Relaxed structures: Cu6In3Al2GaO12

Biaxial strain was applied to Cu6In3Al2GaO12 in the (0001) plane. Positive strain is tensile. The atoms and the rest of the lattice relaxed, so that the only stress is the imposed one.

Cu6In3Al2GaO12 (P-31m), relaxed in PBE (Quantum ESPRESSO) (doubtful):
{"group": "P-31m", "cell": {"a": 5.42, "c": 11.646}, "sites": [["Al", "2c", "1/3", "2/3", 0], ["Cu", "6k", 0, 0.3384, 0.7602], ["Ga", "1a", 0, 0, 0], ["In", "1b", 0, 0, 0.5], ["In", "2d", "1/3", "2/3", 0.5], ["O", "6k", 0, 0.3333, 0.6006], ["O", "6k", 0, 0.3442, 0.9204]]}

Cu6In3Al2GaO12 (P-31m), -1% biaxial strain in the (0001) plane, relaxed in PBE (Quantum ESPRESSO) (doubtful):
{"group": "P-31m", "cell": {"a": 5.368, "c": 11.703}, "sites": [["Al", "2c", "1/3", "2/3", 0], ["Cu", "6k", 0, 0.3381, 0.7604], ["Ga", "1a", 0, 0, 0], ["In", "1b", 0, 0, 0.5], ["In", "2d", "1/3", "2/3", 0.5], ["O", "6k", 0, 0.3333, 0.6014], ["O", "6k", 0, 0.3443, 0.92]]}

Cu6In3Al2GaO12 (P-31m), +1% biaxial strain in the (0001) plane, relaxed in PBE (Quantum ESPRESSO) (doubtful):
{"group": "P-31m", "cell": {"a": 5.477, "c": 11.588}, "sites": [["Al", "2c", "1/3", "2/3", 0], ["Cu", "6k", 0, 0.3384, 0.7601], ["Ga", "1a", 0, 0, 0], ["In", "1b", 0, 0, 0.5], ["In", "2d", "1/3", "2/3", 0.5], ["O", "6k", 0, 0.3333, 0.5997], ["O", "6k", 0, 0.3441, 0.9208]]}

Cu6In3Al2GaO12 (P-31m), +2% biaxial strain in the (0001) plane, relaxed in PBE (Quantum ESPRESSO) (doubtful):
{"group": "P-31m", "cell": {"a": 5.531, "c": 11.535}, "sites": [["Al", "2c", "1/3", "2/3", 0], ["Cu", "6k", 0, 0.3386, 0.7599], ["Ga", "1a", 0, 0, 0], ["In", "1b", 0, 0, 0.5], ["In", "2d", "1/3", "2/3", 0.5], ["O", "6k", 0, 0.3333, 0.5988], ["O", "6k", 0, 0.3441, 0.9212]]}

Cu6In3Al2GaO12 (P-31m), +2% biaxial strain in the (0001) plane, other dimensions held, relaxed in PBE (Quantum ESPRESSO) (doubtful):
{"group": "P-31m", "cell": {"a": 5.531, "c": 11.647}, "sites": [["Al", "2c", "1/3", "2/3", 0], ["Cu", "6k", 0, 0.3388, 0.7599], ["Ga", "1a", 0, 0, 0], ["In", "1b", 0, 0, 0.5], ["In", "2d", "1/3", "2/3", 0.5], ["O", "6k", 0, 0.3334, 0.5992], ["O", "6k", 0, 0.3443, 0.9208]]}
